Relaxed structures: CdHg3Zn2Te6

One point defect at a time was put into CdHg3Zn2Te6: Zn vacancy (site 1 of 2); Hg vacancy (site 2 of 3); Hg interstitial. The perfect cell has 24 atoms. Its lattice was held, and the atoms relaxed.

A neutral Zn vacancy (site 1 of 2) in CdHg3Zn2Te6 (Pm), 24-atom cell, relaxed in r2SCAN:
23
Lattice="0 9.0589 0 -7.8597 -4.5294 -0.0073 0.0103 -4.5294 11.1111" pbc="T T T"
Cd -4.019 2.374 0.084
Cd -4.019 6.684 0.084
Zn -7.752 -4.529 0.169
Te -2.534 0 0.807
Te -2.343 4.529 0.78
Te -6.698 -2.234 0.938
Te -6.698 2.234 0.938
Zn -6.574 -2.282 3.562
Hg -2.622 0 3.629
Zn -6.574 2.282 3.562
Hg -2.621 4.529 3.553
Te -5.351 -4.529 4.469
Te -5.374 0 4.465
Te -1.185 -2.267 4.641
Te -1.185 2.267 4.641
Hg -5.413 -4.529 7.29
Hg -5.282 0 7.317
Hg -1.183 -2.145 7.478
Hg -1.183 2.145 7.478
Te -3.926 -2.285 8.306
Te -3.926 2.285 8.306
Te -7.846 0 8.552
Te -7.8 -4.529 8.763

A neutral Zn vacancy (site 1 of 2) in CdHg3Zn2Te6 (Pm), 24-atom cell, relaxed in PBEsol:
23
Lattice="0 8.9724 0 -7.7974 -4.4862 -0.0071 0.0101 -4.4862 11.0155" pbc="T T T"
Cd -3.987 2.363 0.088
Cd -3.987 6.61 0.088
Zn -7.682 -4.486 0.165
Te -2.515 0 0.79
Te -2.291 4.486 0.764
Te -6.659 -2.18 0.904
Te -6.659 2.18 0.904
Zn -6.52 -2.259 3.519
Zn -6.52 2.259 3.519
Hg -2.598 4.486 3.528
Hg -2.6 0 3.591
Te -5.309 -4.486 4.431
Te -5.327 0 4.426
Te -1.175 -2.242 4.604
Te -1.175 2.242 4.604
Hg -5.379 -4.486 7.242
Hg -5.241 0 7.255
Hg -1.177 -2.12 7.42
Hg -1.177 2.12 7.42
Te -3.896 -2.264 8.241
Te -3.896 2.264 8.241
Te -7.787 0 8.474
Te -7.744 -4.486 8.735

A neutral Hg vacancy (site 2 of 3) in CdHg3Zn2Te6 (Pm), 24-atom cell, relaxed in r2SCAN:
23
Lattice="0 9.0589 0 -7.8597 -4.5294 -0.0073 0.0103 -4.5294 11.1111" pbc="T T T"
Te -6.656 -2.265 0.947
Te -2.516 0.005 0.878
Te -6.651 2.265 0.919
Te -2.516 4.525 0.878
Zn -6.575 -2.265 3.647
Zn -6.635 2.265 3.622
Hg -2.553 -0.135 3.748
Hg -2.553 4.665 3.748
Te -5.352 -4.529 4.491
Te -5.352 0 4.491
Te -1.193 2.265 4.668
Te -1.122 -2.265 4.874
Hg -5.368 -4.39 7.414
Hg -5.368 -0.139 7.414
Hg -1.11 2.265 7.563
Te -3.707 -2.265 8.172
Te -3.947 2.265 8.216
Te -0.094 -0.197 8.462
Te -0.094 4.727 8.462
Cd -3.96 -2.265 10.994
Zn -7.826 -4.522 11.099
Zn -7.826 -0.007 11.099
Cd -3.956 2.265 11.05

A neutral Hg vacancy (site 2 of 3) in CdHg3Zn2Te6 (Pm), 24-atom cell, relaxed in PBEsol:
23
Lattice="0 8.9724 0 -7.7974 -4.4862 -0.0071 0.0101 -4.4862 11.0155" pbc="T T T"
Te -6.603 -2.243 0.935
Te -2.495 0.006 0.876
Te -6.599 2.243 0.906
Te -2.495 4.48 0.876
Zn -6.519 -2.243 3.617
Zn -6.595 2.243 3.597
Hg -2.53 -0.13 3.717
Hg -2.53 4.616 3.717
Te -5.306 -4.489 4.46
Te -5.306 0.003 4.46
Te -1.186 2.243 4.631
Te -1.122 -2.243 4.873
Hg -5.321 -4.351 7.354
Hg -5.321 -0.135 7.354
Hg -1.106 2.243 7.499
Te -3.65 -2.243 8.098
Te -3.913 2.243 8.151
Te -0.109 -0.223 8.364
Te -0.109 4.71 8.364
Cd -3.93 -2.243 10.897
Cd -3.925 -6.729 10.961
Zn -7.763 -4.481 10.986
Zn -7.763 -0.005 10.986

A neutral Hg interstitial in CdHg3Zn2Te6 (Pm), 24-atom cell, relaxed in r2SCAN:
25
Lattice="0 9.0589 0 -7.8597 -4.5294 -0.0073 0.0103 -4.5294 11.1111" pbc="T T T"
Zn -7.838 -4.434 0.047
Zn -0.039 4.621 0.109
Te -2.528 0.096 0.78
Te -6.67 -2.17 0.894
Te -6.677 2.355 0.893
Te -2.482 4.623 1.209
Zn -6.572 -2.206 3.545
Zn -6.572 2.382 3.542
Hg -2.668 0.094 3.606
Hg -2.208 4.632 3.989
Te -5.221 -4.441 4.107
Te -5.4 0.091 4.359
Te -1.092 -2.01 4.744
Te -1.095 2.206 4.734
Hg -5.737 -4.443 6.767
Hg -5.281 0.13 7.17
Hg -1.473 -2.301 7.565
Hg -1.4 2.415 7.566
Te -4.238 -2.418 8.137
Te -4.178 2.628 8.137
Te -7.809 0.086 8.516
Te -0.054 0.053 8.532
Hg -2.993 0.088 9.309
Cd -3.958 -6.737 11.079
Cd -3.965 -2.134 11.081
